Relaxed structures: ScNbO4

Films of ScNbO4 with (100) faces were cut to different thicknesses. Each has the bulk's composition, and bare surfaces. Indices refer to the conventional cell of the ordered crystal (Pmn21). The in-plane lattice was held at the bulk's, and all atoms relaxed.

The (100) surface of ScNbO4 (Pmn21), 5.1 Å film, relaxed in PBEsol (Quantum ESPRESSO):
18
Lattice="7.5561 0 0 0 5.3019 0 0 0 16.3854" pbc="T T F"
O 6.111 0.38 5.338
O 0.613 2.202 6.536
Nb 6.327 1.572 6.567
O 4.507 2.388 6.562
Sc 2.535 1.296 6.727
O 1.313 4.916 6.81
O 3.465 0.23 8.193
O 6.294 0.522 8.193
O 2.488 2.709 8.193
O 6.44 3.284 8.193
Sc 4.415 3.678 8.193
Nb 0.782 3.832 8.193
O 1.313 4.916 9.576
Sc 2.535 1.296 9.659
Nb 6.327 1.572 9.818
O 0.613 2.202 9.849
O 4.507 2.388 9.823
O 6.111 0.38 11.047

The (100) surface of ScNbO4 (Pmn21), 6.8 Å film, relaxed in PBEsol (Quantum ESPRESSO):
24
Lattice="7.5561 0 0 0 5.3019 0 0 0 18.0781" pbc="T T F"
O 5.359 0.809 5.923
O 0.535 4.563 6.395
O 0.85 1.975 6.466
Sc 3.236 1.955 6.568
O 4.49 3.318 6.592
Nb 6.896 0.729 6.801
Nb 0.585 3.373 7.896
O 2.434 3.293 8.037
O 3.335 0.745 8.069
Sc 4.36 4.344 8.212
O 6.709 1.981 8.339
O 6.505 4.727 8.263
O 0.847 4.632 9.74
O 1.051 2.076 9.815
Sc 3.196 1.693 9.866
O 5.122 0.642 10.041
O 4.221 3.396 10.009
Nb 6.971 0.722 10.182
Nb 0.66 3.38 11.277
O 3.066 0.667 11.486
Sc 4.32 4.606 11.51
O 6.706 4.626 11.612
O 7.021 1.912 11.683
O 2.197 3.46 12.155

The (100) surface of ScNbO4 (Pmn21), 8.5 Å film, relaxed in PBEsol (Quantum ESPRESSO):
30
Lattice="7.5561 0 0 0 5.3019 0 0 0 19.7709" pbc="T T F"
O 5.48 1.027 5.68
Sc 3.622 1.817 6.311
O 0.615 4.636 6.332
O 0.912 2.084 6.366
Nb 7.034 0.838 6.614
O 4.285 3.506 6.556
Nb 0.557 3.426 7.873
O 3.344 0.902 7.961
O 6.509 4.825 8.063
O 6.777 1.95 8.221
Sc 4.278 4.43 8.271
O 2.269 3.437 8.405
O 4.962 0.538 9.885
Nb 6.909 0.464 9.885
O 1.071 1.159 9.885
Sc 3.168 1.772 9.885
O 4.431 3.277 9.885
O 0.129 3.915 9.885
O 2.269 3.437 11.366
O 6.777 1.95 11.55
Sc 4.278 4.43 11.5
O 6.509 4.825 11.707
O 3.344 0.902 11.81
Nb 0.557 3.426 11.898
Nb 7.034 0.838 13.157
O 4.285 3.506 13.215
O 0.912 2.084 13.405
O 0.615 4.636 13.439
Sc 3.622 1.817 13.459
O 5.48 1.027 14.091

The (100) surface of ScNbO4 (Pmn21), 10.2 Å film, relaxed in PBEsol (Quantum ESPRESSO):
36
Lattice="7.5561 0 0 0 5.3019 0 0 0 21.4636" pbc="T T F"
O 5.949 0.887 5.41
O 1.041 2.462 6.198
O 4.274 3.107 6.482
O 1.112 5.233 6.594
Nb 7.077 1.208 6.665
Sc 2.99 1.769 6.663
O 6.666 2.779 7.749
Nb 0.802 3.755 7.698
O 3.532 0.501 8.08
Sc 4.625 4.068 8.108
O 6.606 5.266 8.136
O 2.444 2.993 8.272
O 0.675 4.185 9.674
O 0.7 1.605 9.794
Sc 3.33 1.55 9.854
O 4.619 3.086 9.893
O 5.072 0.348 10.169
Nb 6.889 0.265 10.215
Nb 0.668 2.916 11.249
O 2.484 2.999 11.295
O 2.937 0.435 11.57
Sc 4.226 4.201 11.61
O 6.856 4.256 11.669
O 6.881 1.534 11.789
O 5.112 0.342 13.191
O 0.95 2.615 13.328
Sc 2.931 1.417 13.355
O 4.024 3.152 13.384
O 0.89 0.128 13.714
Nb 6.754 1.104 13.766
Nb 0.479 3.859 14.799
Sc 4.566 4.42 14.801
O 6.444 2.582 14.87
O 3.282 0.457 14.982
O 6.515 5.113 15.265
O 1.607 3.538 16.053
